Computed properties of Mn3FePt2Al6 (I4mm)

This crystal was modelled from Fe2PtAl3 (P4/mmm) by replacing 75% of the Fe by Mn in an ordered pattern.

The DFT code relaxed the cell in PBEsol, with the DFT code's soft PAW datasets, plane waves to 420 eV, Gaussian smearing of 0.1 eV. A copy was also relaxed with the machine-learned potential PET-OMat-S.

Computing times, on virtual CPUs of a shared AMD EPYC server
Method | k-points | One run
PBEsol | 8×8×8 | 2.4 min on 1 CPU
PET-OMat-S | n/a | under 1 s on 1 CPU
PBEsol+DMFT (w2dynamics) | 8×8×8 | not given
One run is the wall time to compute the 12-atom cell from scratch, at fixed geometry with those k-points, plus any analysis of its bands, orbitals and charges, which differs between methods. DMFT's k-points and times are for primitive cells, which can have fewer atoms, and one run covers its bands and all the iterations of its loop.

The formation energy's elemental references include antiferromagnetic fcc Mn. Bulk Mn3FePt2Al6 was computed with parallel spins. At its relaxed geometry under PBEsol, the lower of two antiparallel starts ends within 15 meV per magnetic atom, so the true order is left open.

data_Mn3FePt2Al6
_symmetry_space_group_name_H-M 'I4mm'
_symmetry_Int_Tables_number 107
_cell_length_a 4.193
_cell_length_b 4.193
_cell_length_c 17.367
_cell_angle_alpha 90
_cell_angle_beta 90
_cell_angle_gamma 90
loop_
_atom_site_label
_atom_site_fract_x
_atom_site_fract_y
_atom_site_fract_z
Al1 0 0.5 0.2525
Al2 0 0.5 0.091
Al3 0 0.5 0.4067
Mn1 0 0 0.1718
Mn2 0 0 0.6704
Mn3 0 0 0.3275
Fe1 0 0 0.8315
Pt1 0 0 0
Pt2 0 0 0.4984

Property | PBEsol | PET-OMat-S
Formation energy (eV/atom) | −0.496 | −0.502
Spin moment per atom (μB) | 0.39 | n/a
Volume per atom (Å³) | 12.72 | 13.09
Bulk modulus (GPa) | n/a | 148

It has no band gap in PBEsol, and the states at the Fermi level are mainly Mn d. r2SCAN in a DFT program has no result, as its relaxation didn't settle in 14 steps. The hybrid HSE06 in a DFT program has no result, as its electronic state failed the program's own checks. Dynamical mean-field theory (PBEsol+DMFT in w2dynamics; U = 6.6 eV and J = 0.82 eV on Fe d; U = 6 eV and J = 0.76 eV on Mn d) describes the paramagnet at 600 K. Such results depend on U and J. The paramagnet is a metal whose quasiparticles are damped, so its mass enhancement is rough. It has a mass enhancement of 2.8 and unscreened d moments of up to 1.8 μB.

At 0 K, PET-OMat-S finds it unstable, with imaginary vibration in a supercell of 48 atoms (down to 54i cm⁻¹). Its PBEsol energy of mixing from Fe2PtAl3 and Mn2PtAl3 in the P4/mmm structure is +4 meV/atom.